Relaxed structures: AgGaS2

In AgGaS2, one Ga atom in 8 was replaced by Ti or Fe. All runs used one cell of 32 atoms, in which the atoms and the lattice relaxed.

Ti substituting for Ga in AgGaS2 (I-42d), 1 in 8, spin-polarized, relaxed in r2SCAN (VASP):
{"group": "I-4", "cell": {"a": 8.11, "c": 21.04}, "sites": [["Ag", "4e", 0, 0, 0.2543], ["Ag", "4f", 0, 0.5, 0.0006], ["Ag", "8g", 0.243, 0.7549, 0.6238], ["Ga", "2a", 0, 0, 0], ["Ga", "2c", 0, 0.5, 0.25], ["Ga", "2d", 0, 0.5, 0.75], ["Ga", "8g", 0.2412, 0.7551, 0.8731], ["S", "8g", 0.0117, 0.7341, 0.8107], ["S", "8g", 0.0162, 0.2297, 0.0629], ["S", "8g", 0.0235, 0.728, 0.3132], ["S", "8g", 0.0271, 0.2353, 0.5643], ["Ti", "2b", 0, 0, 0.5]]}

Ti substituting for Ga in AgGaS2 (I-42d), 1 in 8, spin-polarized, relaxed in PBEsol (VASP):
{"group": "I-4", "cell": {"a": 7.974, "c": 21.157}, "sites": [["Ag", "4e", 0, 0, 0.2534], ["Ag", "4f", 0, 0.5, 0.0006], ["Ag", "8g", 0.2403, 0.7557, 0.6234], ["Ga", "2a", 0, 0, 0], ["Ga", "2c", 0, 0.5, 0.25], ["Ga", "2d", 0, 0.5, 0.75], ["Ga", "8g", 0.2411, 0.7563, 0.8732], ["S", "8g", 0.0072, 0.737, 0.8112], ["S", "8g", 0.0115, 0.2332, 0.0629], ["S", "8g", 0.02, 0.7317, 0.3132], ["S", "8g", 0.0257, 0.237, 0.563], ["Ti", "2b", 0, 0, 0.5]]}
